Relaxed structures: LaZnHfAs3

In LaZnHfAs3, a fraction x of the Zn atoms was replaced by Hg. Every composition used one cell of 12 atoms with 2 of these sites, and the atoms and the lattice relaxed.

LaZnHfAs3 (P21/m), relaxed in r2SCAN+D3(BJ)-ATM:
{"group": "P2_1/m", "cell": {"a": 8.022, "b": 3.959, "c": 8.896, "beta": 105.34}, "sites": [["As", "2e", 0.0993, 0.75, 0.87], ["As", "2e", 0.2475, 0.25, 0.5252], ["As", "2e", 0.4487, 0.25, 0.1636], ["Hf", "2e", 0.3277, 0.25, 0.8515], ["La", "2e", 0.2022, 0.75, 0.2413], ["Zn", "2e", 0.0912, 0.75, 0.5915]]}

LaZnHfAs3 (P21/m), relaxed in HSE06:
{"group": "P2_1/m", "cell": {"a": 8.029, "b": 3.976, "c": 8.94, "beta": 105.23}, "sites": [["As", "2e", 0.0979, 0.75, 0.8716], ["As", "2e", 0.2488, 0.25, 0.5249], ["As", "2e", 0.4488, 0.25, 0.1635], ["Hf", "2e", 0.3272, 0.25, 0.8519], ["La", "2e", 0.2029, 0.75, 0.2424], ["Zn", "2e", 0.0924, 0.75, 0.5926]]}

LaZnHfAs3 (P21/m), relaxed in HSE03:
{"group": "P2_1/m", "cell": {"a": 8.029, "b": 3.979, "c": 8.947, "beta": 105.25}, "sites": [["As", "2e", 0.0979, 0.75, 0.8716], ["As", "2e", 0.2492, 0.25, 0.5251], ["As", "2e", 0.4488, 0.25, 0.1635], ["Hf", "2e", 0.3272, 0.25, 0.8519], ["La", "2e", 0.2029, 0.75, 0.2424], ["Zn", "2e", 0.0926, 0.75, 0.5927]]}

La2ZnHgHf2As6 (Pm), relaxed in PBEsol:
{"group": "Pm", "cell": {"a": 7.807, "b": 3.97, "c": 8.96, "beta": 105.18}, "sites": [["As", "1a", 0.2948, 0, 0.5338], ["As", "1a", 0.4497, 0, 0.1598], ["As", "1a", 0.9124, 0, 0.1332], ["As", "1b", 0.0944, 0.5, 0.8819], ["As", "1b", 0.5543, 0.5, 0.8402], ["As", "1b", 0.7197, 0.5, 0.4685], ["Hf", "1a", 0.326, 0, 0.8511], ["Hf", "1b", 0.675, 0.5, 0.1441], ["Hg", "1b", 0.0901, 0.5, 0.5842], ["La", "1a", 0.7943, 0, 0.7563], ["La", "1b", 0.2125, 0.5, 0.2497], ["Zn", "1a", 0.8768, 0, 0.3973]]}

La2ZnHgHf2As6 (Pm), relaxed in r2SCAN+D3(BJ)-ATM:
{"group": "Pm", "cell": {"a": 7.952, "b": 3.992, "c": 9.04, "beta": 105.06}, "sites": [["As", "1a", 0.289, 0, 0.5314], ["As", "1a", 0.4482, 0, 0.1567], ["As", "1a", 0.9076, 0, 0.1384], ["As", "1b", 0.099, 0.5, 0.8772], ["As", "1b", 0.5563, 0.5, 0.8435], ["As", "1b", 0.7272, 0.5, 0.4722], ["Hf", "1a", 0.3277, 0, 0.8486], ["Hf", "1b", 0.6725, 0.5, 0.1456], ["Hg", "1b", 0.0898, 0.5, 0.58], ["La", "1a", 0.797, 0, 0.7604], ["La", "1b", 0.2103, 0.5, 0.2462], ["Zn", "1a", 0.8753, 0, 0.4]]}

La2ZnHgHf2As6 (Pm), relaxed in HSE06:
{"group": "Pm", "cell": {"a": 7.957, "b": 4.009, "c": 9.077, "beta": 104.93}, "sites": [["As", "1a", 0.2853, 0, 0.5304], ["As", "1a", 0.4481, 0, 0.1568], ["As", "1a", 0.9087, 0, 0.1357], ["As", "1b", 0.0971, 0.5, 0.8787], ["As", "1b", 0.5558, 0.5, 0.843], ["As", "1b", 0.7288, 0.5, 0.4723], ["Hf", "1a", 0.3267, 0, 0.8484], ["Hf", "1b", 0.6729, 0.5, 0.145], ["Hg", "1b", 0.0906, 0.5, 0.584], ["La", "1a", 0.7959, 0, 0.7586], ["La", "1b", 0.2104, 0.5, 0.2473], ["Zn", "1a", 0.8798, 0, 0.3998]]}

La2ZnHgHf2As6 (Pm), relaxed in HSE03:
{"group": "Pm", "cell": {"a": 7.958, "b": 4.011, "c": 9.083, "beta": 104.95}, "sites": [["As", "1a", 0.2862, 0, 0.5307], ["As", "1a", 0.4481, 0, 0.1569], ["As", "1a", 0.9088, 0, 0.1357], ["As", "1b", 0.0973, 0.5, 0.8787], ["As", "1b", 0.5559, 0.5, 0.843], ["As", "1b", 0.7277, 0.5, 0.472], ["Hf", "1a", 0.3269, 0, 0.8485], ["Hf", "1b", 0.673, 0.5, 0.1451], ["Hg", "1b", 0.0905, 0.5, 0.5837], ["La", "1a", 0.7961, 0, 0.7589], ["La", "1b", 0.2104, 0.5, 0.2473], ["Zn", "1a", 0.8789, 0, 0.3996]]}

LaHgHfAs3 (P21/m), relaxed in PBEsol:
{"group": "P2_1/m", "cell": {"a": 7.745, "b": 3.934, "c": 9.039, "beta": 103.74}, "sites": [["As", "2e", 0.094, 0.75, 0.8703], ["As", "2e", 0.3907, 0.25, 0.5313], ["As", "2e", 0.4352, 0.25, 0.143], ["Hf", "2e", 0.3299, 0.25, 0.8433], ["Hg", "2e", 0.1235, 0.75, 0.5791], ["La", "2e", 0.2085, 0.75, 0.2456]]}

LaHgHfAs3 (P21/m), relaxed in HSE06:
{"group": "P2_1/m", "cell": {"a": 7.807, "b": 3.96, "c": 9.324, "beta": 103.49}, "sites": [["As", "2e", 0.0926, 0.75, 0.8598], ["As", "2e", 0.3918, 0.25, 0.527], ["As", "2e", 0.4332, 0.25, 0.1395], ["Hf", "2e", 0.3314, 0.25, 0.8497], ["Hg", "2e", 0.1256, 0.75, 0.5771], ["La", "2e", 0.2123, 0.75, 0.2491]]}

LaHgHfAs3 (P21/m), relaxed in HSE03:
{"group": "P2_1/m", "cell": {"a": 7.813, "b": 3.964, "c": 9.321, "beta": 103.53}, "sites": [["As", "2e", 0.093, 0.75, 0.8604], ["As", "2e", 0.392, 0.25, 0.5275], ["As", "2e", 0.4331, 0.25, 0.1396], ["Hf", "2e", 0.3315, 0.25, 0.8493], ["Hg", "2e", 0.1257, 0.75, 0.577], ["La", "2e", 0.2119, 0.75, 0.2486]]}
